Relaxed structures: CaPtZn2

Films of CaPtZn2 with (11-20) faces were cut to different thicknesses. Each has the bulk's composition, and bare surfaces. Indices refer to the conventional cell of the ordered crystal (R3m). The in-plane lattice was held at the bulk's, and all atoms relaxed.

CaPtZn2 (R3m), relaxed in PBEsol (VASP):
{"group": "R3m", "cell": {"a": 4.35, "c": 14.809}, "sites": [["Ca", "3a", 0, 0, 0.9997], ["Pt", "3a", 0, 0, 0.8045], ["Zn", "3a", 0, 0, 0.1944], ["Zn", "3a", 0, 0, 0.4736]]}

The (11-20) surface of CaPtZn2 (R3m), 4.4 Å film, relaxed in r2SCAN (VASP):
8
Lattice="7.1129 -0.0443 0 -1.7104 5.3454 0 0 0 15.1762" pbc="T T F"
Zn -0.372 1.587 6.266
Ca 2.811 2.923 6.336
Zn 0.5 5.249 6.598
Pt 4.602 0.567 7.11
Pt 0.191 3.262 8.066
Zn 4.912 2.554 8.578
Ca 0.11 0.273 8.841
Zn 2.329 4.237 8.91

The (11-20) surface of CaPtZn2 (R3m), 4.4 Å film, relaxed in PBEsol (VASP):
8
Lattice="7.0422 -0.0055 0 -1.6647 5.2821 0 0 0 15.1762" pbc="T T F"
Zn -0.329 1.53 6.271
Ca 2.792 2.923 6.322
Zn 0.497 5.229 6.619
Pt 4.562 0.579 7.111
Pt 0.209 3.223 8.065
Zn 4.85 2.586 8.557
Ca 0.104 0.285 8.854
Zn 2.36 4.168 8.905

The (11-20) surface of CaPtZn2 (R3m), 6.5 Å film, relaxed in r2SCAN (VASP):
12
Lattice="7.1129 -0.0443 0 -1.7104 5.3454 0 0 0 17.3523" pbc="T T F"
Ca 2.773 2.596 6.288
Zn 6.28 2.534 6.553
Pt 4.704 0.581 6.733
Zn 0.744 4.777 6.698
Ca 0.028 0.147 8.676
Zn 4.738 2.248 8.676
Pt 0.424 3.147 8.676
Zn 2.658 4.372 8.676
Pt 4.704 0.581 10.62
Zn 0.744 4.777 10.654
Zn 6.28 2.534 10.799
Ca 2.773 2.596 11.065

The (11-20) surface of CaPtZn2 (R3m), 6.5 Å film, relaxed in PBEsol (VASP):
12
Lattice="7.0422 -0.0055 0 -1.6647 5.2821 0 0 0 17.3523" pbc="T T F"
Ca 2.758 2.586 6.296
Zn 6.232 2.546 6.545
Pt 4.673 0.59 6.741
Zn 0.751 4.752 6.725
Ca 0.022 0.146 8.676
Zn 4.693 2.262 8.676
Pt 0.437 3.103 8.676
Zn 2.67 4.317 8.676
Pt 4.673 0.59 10.611
Zn 0.751 4.752 10.628
Zn 6.232 2.546 10.808
Ca 2.758 2.586 11.056

The (11-20) surface of CaPtZn2 (R3m), 8.7 Å film, relaxed in r2SCAN (VASP):
16
Lattice="7.1129 -0.0443 0 -1.7104 5.3454 0 0 0 19.5285" pbc="T T F"
Zn -0.08 1.528 6.562
Ca 2.837 2.987 6.553
Pt 4.654 0.593 6.676
Zn 0.43 5.206 6.694
Pt 0.335 3.239 8.443
Zn 5.036 2.108 8.629
Zn 2.019 5.137 8.838
Ca 5.254 5.155 9.022
Ca 2.553 2.505 10.507
Zn -0.683 2.487 10.69
Zn 0.625 4.803 10.899
Pt 4.747 0.544 11.085
Zn 4.841 2.512 12.834
Pt 0.242 3.288 12.853
Ca 0.136 0.336 12.976
Zn 2.621 4.178 12.966

The (11-20) surface of CaPtZn2 (R3m), 8.7 Å film, relaxed in PBEsol (VASP):
16
Lattice="7.0422 -0.0055 0 -1.6647 5.2821 0 0 0 19.5285" pbc="T T F"
Zn -0.076 1.512 6.561
Ca 2.823 2.967 6.575
Pt 4.606 0.606 6.682
Zn 0.443 5.156 6.714
Pt 0.364 3.194 8.448
Zn 4.996 2.126 8.625
Zn 2.028 5.1 8.847
Ca 5.239 5.141 9.023
Ca 2.55 2.502 10.506
Zn -0.661 2.462 10.682
Zn 0.642 4.769 10.903
Pt 4.717 0.55 11.081
Zn 4.796 2.512 12.814
Pt 0.253 3.25 12.847
Ca 0.134 0.329 12.954
Zn 2.612 4.15 12.967
